Relaxed structures: Sn2GeSi5

The amount of Ga in Sn2GeSi5 was varied, by putting it in place of one Si atom (next to 4 Sn) in cells of 32 and 8 atoms. In each cell the atoms and the lattice relaxed.

Sn2GeSi5 (R3m), relaxed in r2SCAN+SOC (VASP):
{"group": "R3m", "cell": {"a": 4.071, "c": 40.069}, "sites": [["Ge", "3a", 0, 0, 0.3749], ["Si", "3a", 0, 0, 0.1195], ["Si", "3a", 0, 0, 0.4352], ["Si", "3a", 0, 0, 0.6309], ["Si", "3a", 0, 0, 0.6893], ["Si", "3a", 0, 0, 0.8754], ["Sn", "3a", 0, 0, 0.1847], ["Sn", "3a", 0, 0, 0.9401]]}

Sn2GeSi5 (R3m), relaxed in PBE (CP2K):
{"group": "R3m", "cell": {"a": 4.112, "c": 40.406}, "sites": [["Ge", "3a", 0, 0, 0.6251], ["Si", "3a", 0, 0, 0.1246], ["Si", "3a", 0, 0, 0.3109], ["Si", "3a", 0, 0, 0.3691], ["Si", "3a", 0, 0, 0.5647], ["Si", "3a", 0, 0, 0.8806], ["Sn", "3a", 0, 0, 0.0597], ["Sn", "3a", 0, 0, 0.8152]]}

Ga substituting for Si (next to 4 Sn) in Sn2GeSi5 (R3m), 5% Ga, relaxed in PBEsol (VASP):
{"group": "R3m", "cell": {"a": 8.086, "c": 40.198}, "sites": [["Ga", "3a", 0, 0, 0.3774], ["Ge", "3a", 0, 0, 0.8753], ["Ge", "9b", 0.1668, 0.3336, 0.2083], ["Si", "3a", 0, 0, 0.1309], ["Si", "3a", 0, 0, 0.1893], ["Si", "3a", 0, 0, 0.6196], ["Si", "3a", 0, 0, 0.9349], ["Si", "9b", 0, 0.5, 0.9351], ["Si", "9b", 0.0014, 0.5007, 0.6192], ["Si", "9b", 0.167, 0.3339, 0.4648], ["Si", "9b", 0.1675, 0.335, 0.5228], ["Si", "9b", 0.168, 0.336, 0.7087], ["Sn", "3a", 0, 0, 0.4409], ["Sn", "3a", 0, 0, 0.6847], ["Sn", "9b", 0.0004, 0.5002, 0.4397], ["Sn", "9b", 0.1681, 0.3361, 0.017]]}

Ga substituting for Si (next to 4 Sn) in Sn2GeSi5 (R3m), 20% Ga, relaxed in PBEsol (VASP):
8
Lattice="-1.9988 -3.4621 0 1.9988 -3.4621 0 1.9988 1.154 13.7613" pbc="T T T"
Si 0 -4.616 1.378
Sn 1.999 -3.462 2.435
Ga 1.999 -3.462 5.04
Sn 0 -2.308 6.297
Si 0 -2.308 8.889
Si 1.999 -1.154 9.614
Ge 1.999 -1.154 12.027
Si 1.999 -3.462 12.806

Ga substituting for Si (next to 4 Sn) in Sn2GeSi5 (R3m), 20% Ga, relaxed in r2SCAN+SOC (VASP):
8
Lattice="-2.0079 -3.4779 0 2.0079 -3.4779 0 2.0079 1.1593 13.7787" pbc="T T T"
Si 0 -4.637 1.38
Sn 2.008 -3.478 2.437
Ga 2.008 -3.478 5.051
Sn 0 -2.319 6.295
Si 0 -2.319 8.901
Si 2.008 -1.159 9.626
Ge 2.008 -1.159 12.044
Si 2.008 -3.478 12.826
